Relaxed structures: CoSe

In CoSe, one Co atom in 18 was replaced by Mn, Fe or In. All runs used one cell of 36 atoms, in which the atoms and the lattice relaxed.

Fe substituting for Co in CoSe (P-3m1), 1 in 18, relaxed in PBEsol (doubtful):
{"group": "R-3m", "cell": {"a": 10.636, "c": 15.331}, "sites": [["Co", "3a", 0, 0, 0], ["Co", "6c", 0, 0, 0.1659], ["Co", "6c", 0, 0, 0.3319], ["Co", "18f", 0, 0.3368, 0], ["Co", "18g", 0, 0.3349, 0.5], ["Fe", "3b", 0, 0, 0.5], ["Se", "18h", 0.1104, 0.5552, 0.5845], ["Se", "18h", 0.1105, 0.221, 0.5829], ["Se", "18h", 0.111, 0.222, 0.2491]]}
